Relaxed structures: MgYSc2O

In MgYSc2O, every Sc atom was replaced by La or Lu. Each began in the structure of MgYSc2O, and the atoms and the lattice relaxed within its symmetry.

MgYSc2O (P4/mmm), relaxed in vdW-DF-cx (VASP):
{"group": "P4/mmm", "cell": {"a": 4.493, "c": 4.738}, "sites": [["Mg", "1c", 0.5, 0.5, 0], ["O", "1b", 0, 0, 0.5], ["Sc", "2e", 0, 0.5, 0.5], ["Y", "1a", 0, 0, 0]]}

MgYSc2O (P4/mmm), relaxed in SCAN (VASP):
{"group": "P4/mmm", "cell": {"a": 4.523, "c": 4.758}, "sites": [["Mg", "1c", 0.5, 0.5, 0], ["O", "1b", 0, 0, 0.5], ["Sc", "2e", 0, 0.5, 0.5], ["Y", "1a", 0, 0, 0]]}

MgYSc2O (P4/mmm), relaxed in MS-PBEl (VASP):
{"group": "P4/mmm", "cell": {"a": 4.562, "c": 4.802}, "sites": [["Mg", "1c", 0.5, 0.5, 0], ["O", "1b", 0, 0, 0.5], ["Sc", "2e", 0, 0.5, 0.5], ["Y", "1a", 0, 0, 0]]}

MgYLa2O (P4/mmm), relaxed in PBEsol (our DFT code):
{"group": "P4/mmm", "cell": {"a": 5.126, "c": 4.652}, "sites": [["La", "2e", 0, 0.5, 0.5], ["Mg", "1c", 0.5, 0.5, 0], ["O", "1b", 0, 0, 0.5], ["Y", "1a", 0, 0, 0]]}

MgYLa2O (P4/mmm), relaxed in vdW-DF-cx (VASP):
{"group": "P4/mmm", "cell": {"a": 5.138, "c": 4.668}, "sites": [["La", "2e", 0, 0.5, 0.5], ["Mg", "1c", 0.5, 0.5, 0], ["O", "1b", 0, 0, 0.5], ["Y", "1a", 0, 0, 0]]}

MgYLa2O (P4/mmm), relaxed in SCAN (VASP):
{"group": "P4/mmm", "cell": {"a": 5.199, "c": 4.68}, "sites": [["La", "2e", 0, 0.5, 0.5], ["Mg", "1c", 0.5, 0.5, 0], ["O", "1b", 0, 0, 0.5], ["Y", "1a", 0, 0, 0]]}

MgYLa2O (P4/mmm), relaxed in MS-PBEl (VASP):
{"group": "P4/mmm", "cell": {"a": 5.226, "c": 4.688}, "sites": [["La", "2e", 0, 0.5, 0.5], ["Mg", "1c", 0.5, 0.5, 0], ["O", "1b", 0, 0, 0.5], ["Y", "1a", 0, 0, 0]]}

MgYLu2O (P4/mmm), relaxed in PBEsol (our DFT code):
{"group": "P4/mmm", "cell": {"a": 4.652, "c": 4.777}, "sites": [["Lu", "2e", 0, 0.5, 0.5], ["Mg", "1c", 0.5, 0.5, 0], ["O", "1b", 0, 0, 0.5], ["Y", "1a", 0, 0, 0]]}

MgYLu2O (P4/mmm), relaxed in vdW-DF-cx (VASP):
{"group": "P4/mmm", "cell": {"a": 4.664, "c": 4.785}, "sites": [["Lu", "2e", 0, 0.5, 0.5], ["Mg", "1c", 0.5, 0.5, 0], ["O", "1b", 0, 0, 0.5], ["Y", "1a", 0, 0, 0]]}

MgYLu2O (P4/mmm), relaxed in SCAN (VASP):
{"group": "P4/mmm", "cell": {"a": 4.67, "c": 4.791}, "sites": [["Lu", "2e", 0, 0.5, 0.5], ["Mg", "1c", 0.5, 0.5, 0], ["O", "1b", 0, 0, 0.5], ["Y", "1a", 0, 0, 0]]}

MgYLu2O (P4/mmm), relaxed in MS-PBEl (VASP):
{"group": "P4/mmm", "cell": {"a": 4.719, "c": 4.871}, "sites": [["Lu", "2e", 0, 0.5, 0.5], ["Mg", "1c", 0.5, 0.5, 0], ["O", "1b", 0, 0, 0.5], ["Y", "1a", 0, 0, 0]]}

MgYLu2O (P4/mmm), held on the lattice of MgYSc2O, relaxed in r2SCAN (our DFT code):
{"group": "P4/mmm", "cell": {"a": 4.521, "c": 4.777}, "sites": [["Lu", "2e", 0, 0.5, 0.5], ["Mg", "1c", 0.5, 0.5, 0], ["O", "1b", 0, 0, 0.5], ["Y", "1a", 0, 0, 0]]}

MgYLu2O (P4/mmm), held on the lattice of MgYSc2O, relaxed in PBEsol (our DFT code):
{"group": "P4/mmm", "cell": {"a": 4.476, "c": 4.733}, "sites": [["Lu", "2e", 0, 0.5, 0.5], ["Mg", "1c", 0.5, 0.5, 0], ["O", "1b", 0, 0, 0.5], ["Y", "1a", 0, 0, 0]]}

MgYLu2O (P4/mmm), held on the lattice of MgYSc2O, relaxed in vdW-DF-cx (VASP):
{"group": "P4/mmm", "cell": {"a": 4.493, "c": 4.737}, "sites": [["Lu", "2e", 0, 0.5, 0.5], ["Mg", "1c", 0.5, 0.5, 0], ["O", "1b", 0, 0, 0.5], ["Y", "1a", 0, 0, 0]]}

MgYLu2O (P4/mmm), held on the lattice of MgYSc2O, relaxed in SCAN (VASP):
{"group": "P4/mmm", "cell": {"a": 4.523, "c": 4.758}, "sites": [["Lu", "2e", 0, 0.5, 0.5], ["Mg", "1c", 0.5, 0.5, 0], ["O", "1b", 0, 0, 0.5], ["Y", "1a", 0, 0, 0]]}

MgYLu2O (P4/mmm), held on the lattice of MgYSc2O, relaxed in MS-PBEl (VASP):
{"group": "P4/mmm", "cell": {"a": 4.562, "c": 4.802}, "sites": [["Lu", "2e", 0, 0.5, 0.5], ["Mg", "1c", 0.5, 0.5, 0], ["O", "1b", 0, 0, 0.5], ["Y", "1a", 0, 0, 0]]}
